Relaxed structures: MgAl2B6

In MgAl2B6, every Mg atom was replaced by Li, Zn or Cd. Each began in the structure of MgAl2B6, and the atoms and the lattice relaxed within its symmetry.

MgAl2B6 (P6/mmm), relaxed in PBEsol (our DFT code):
{"group": "P6/mmm", "cell": {"a": 5.24, "c": 3.286}, "sites": [["Al", "2c", "1/3", "2/3", 0], ["B", "6k", 0, 0.3354, 0.5], ["Mg", "1a", 0, 0, 0]]}

MgAl2B6 (P6/mmm), relaxed in SG4 (VASP):
{"group": "P6/mmm", "cell": {"a": 5.235, "c": 3.278}, "sites": [["Al", "2c", "1/3", "2/3", 0], ["B", "6k", 0, 0.3353, 0.5], ["Mg", "1a", 0, 0, 0]]}

MgAl2B6 (P6/mmm), relaxed in AM05 (Quantum ESPRESSO):
{"group": "P6/mmm", "cell": {"a": 5.233, "c": 3.28}, "sites": [["Al", "2c", "1/3", "2/3", 0], ["B", "6k", 0, 0.3353, 0.5], ["Mg", "1a", 0, 0, 0]]}

MgAl2B6 (P6/mmm), relaxed in SCAN (VASP):
{"group": "P6/mmm", "cell": {"a": 5.224, "c": 3.297}, "sites": [["Al", "2c", "1/3", "2/3", 0], ["B", "6k", 0, 0.3353, 0.5], ["Mg", "1a", 0, 0, 0]]}

MgAl2B6 (P6/mmm), relaxed in HSE06 (our DFT code):
{"group": "P6/mmm", "cell": {"a": 5.231, "c": 3.295}, "sites": [["Al", "2c", "1/3", "2/3", 0], ["B", "6k", 0, 0.3354, 0.5], ["Mg", "1a", 0, 0, 0]]}

MgAl2B6 (P6/mmm), relaxed in LDA (CP2K):
{"group": "P6/mmm", "cell": {"a": 5.199, "c": 3.259}, "sites": [["Al", "2c", "1/3", "2/3", 0], ["B", "6k", 0, 0.336, 0.5], ["Mg", "1a", 0, 0, 0]]}

LiAl2B6 (P6/mmm), relaxed in PBEsol (our DFT code):
{"group": "P6/mmm", "cell": {"a": 5.192, "c": 3.196}, "sites": [["Al", "2c", "1/3", "2/3", 0], ["B", "6k", 0, 0.3329, 0.5], ["Li", "1a", 0, 0, 0]]}

LiAl2B6 (P6/mmm), relaxed in AM05 (Quantum ESPRESSO):
{"group": "P6/mmm", "cell": {"a": 5.185, "c": 3.189}, "sites": [["Al", "2c", "1/3", "2/3", 0], ["B", "6k", 0, 0.3328, 0.5], ["Li", "1a", 0, 0, 0]]}

LiAl2B6 (P6/mmm), relaxed in SCAN (VASP):
{"group": "P6/mmm", "cell": {"a": 5.182, "c": 3.205}, "sites": [["Al", "2c", "1/3", "2/3", 0], ["B", "6k", 0, 0.3329, 0.5], ["Li", "1a", 0, 0, 0]]}

LiAl2B6 (P6/mmm), relaxed in HSE06 (our DFT code):
{"group": "P6/mmm", "cell": {"a": 5.186, "c": 3.207}, "sites": [["Al", "2c", "1/3", "2/3", 0], ["B", "6k", 0, 0.3331, 0.5], ["Li", "1a", 0, 0, 0]]}

ZnAl2B6 (P6/mmm), relaxed in PBEsol (our DFT code):
{"group": "P6/mmm", "cell": {"a": 5.221, "c": 3.276}, "sites": [["Al", "2c", "1/3", "2/3", 0], ["B", "6k", 0, 0.3354, 0.5], ["Zn", "1a", 0, 0, 0]]}

ZnAl2B6 (P6/mmm), relaxed in AM05 (Quantum ESPRESSO):
{"group": "P6/mmm", "cell": {"a": 5.212, "c": 3.267}, "sites": [["Al", "2c", "1/3", "2/3", 0], ["B", "6k", 0, 0.3353, 0.5], ["Zn", "1a", 0, 0, 0]]}

ZnAl2B6 (P6/mmm), relaxed in SCAN (VASP):
{"group": "P6/mmm", "cell": {"a": 5.205, "c": 3.29}, "sites": [["Al", "2c", "1/3", "2/3", 0], ["B", "6k", 0, 0.3355, 0.5], ["Zn", "1a", 0, 0, 0]]}

ZnAl2B6 (P6/mmm), relaxed in HSE06 (our DFT code):
{"group": "P6/mmm", "cell": {"a": 5.217, "c": 3.296}, "sites": [["Al", "2c", "1/3", "2/3", 0], ["B", "6k", 0, 0.3359, 0.5], ["Zn", "1a", 0, 0, 0]]}

CdAl2B6 (P6/mmm), relaxed in PBEsol (our DFT code):
{"group": "P6/mmm", "cell": {"a": 5.319, "c": 3.413}, "sites": [["Al", "2c", "1/3", "2/3", 0], ["B", "6k", 0, 0.3395, 0.5], ["Cd", "1a", 0, 0, 0]]}

CdAl2B6 (P6/mmm), relaxed in SG4 (VASP):
{"group": "P6/mmm", "cell": {"a": 5.319, "c": 3.409}, "sites": [["Al", "2c", "1/3", "2/3", 0], ["B", "6k", 0, 0.3397, 0.5], ["Cd", "1a", 0, 0, 0]]}

CdAl2B6 (P6/mmm), relaxed in AM05 (Quantum ESPRESSO):
{"group": "P6/mmm", "cell": {"a": 5.314, "c": 3.412}, "sites": [["Al", "2c", "1/3", "2/3", 0], ["B", "6k", 0, 0.3396, 0.5], ["Cd", "1a", 0, 0, 0]]}

CdAl2B6 (P6/mmm), relaxed in SCAN (VASP):
{"group": "P6/mmm", "cell": {"a": 5.307, "c": 3.47}, "sites": [["Al", "2c", "1/3", "2/3", 0], ["B", "6k", 0, 0.3394, 0.5], ["Cd", "1a", 0, 0, 0]]}

CdAl2B6 (P6/mmm), relaxed in HSE06 (our DFT code):
{"group": "P6/mmm", "cell": {"a": 5.321, "c": 3.426}, "sites": [["Al", "2c", "1/3", "2/3", 0], ["B", "6k", 0, 0.34, 0.5], ["Cd", "1a", 0, 0, 0]]}

CdAl2B6 (P6/mmm), relaxed in LDA (CP2K):
{"group": "P6/mmm", "cell": {"a": 5.28, "c": 3.384}, "sites": [["Al", "2c", "1/3", "2/3", 0], ["B", "6k", 0, 0.3401, 0.5], ["Cd", "1a", 0, 0, 0]]}

ZnAl2B6 (P6/mmm), held on the lattice of MgAl2B6, relaxed in r2SCAN (our DFT code):
{"group": "P6/mmm", "cell": {"a": 5.237, "c": 3.292}, "sites": [["Al", "2c", "1/3", "2/3", 0], ["B", "6k", 0, 0.3358, 0.5], ["Zn", "1a", 0, 0, 0]]}

ZnAl2B6 (P6/mmm), held on the lattice of MgAl2B6, relaxed in PBEsol (our DFT code):
{"group": "P6/mmm", "cell": {"a": 5.24, "c": 3.286}, "sites": [["Al", "2c", "1/3", "2/3", 0], ["B", "6k", 0, 0.3354, 0.5], ["Zn", "1a", 0, 0, 0]]}

ZnAl2B6 (P6/mmm), held on the lattice of MgAl2B6, relaxed in AM05 (Quantum ESPRESSO):
{"group": "P6/mmm", "cell": {"a": 5.233, "c": 3.28}, "sites": [["Al", "2c", "1/3", "2/3", 0], ["B", "6k", 0, 0.3353, 0.5], ["Zn", "1a", 0, 0, 0]]}

ZnAl2B6 (P6/mmm), held on the lattice of MgAl2B6, relaxed in SCAN (VASP):
{"group": "P6/mmm", "cell": {"a": 5.224, "c": 3.297}, "sites": [["Al", "2c", "1/3", "2/3", 0], ["B", "6k", 0, 0.3355, 0.5], ["Zn", "1a", 0, 0, 0]]}

ZnAl2B6 (P6/mmm), held on the lattice of MgAl2B6, relaxed in HSE06 (our DFT code):
{"group": "P6/mmm", "cell": {"a": 5.231, "c": 3.295}, "sites": [["Al", "2c", "1/3", "2/3", 0], ["B", "6k", 0, 0.336, 0.5], ["Zn", "1a", 0, 0, 0]]}
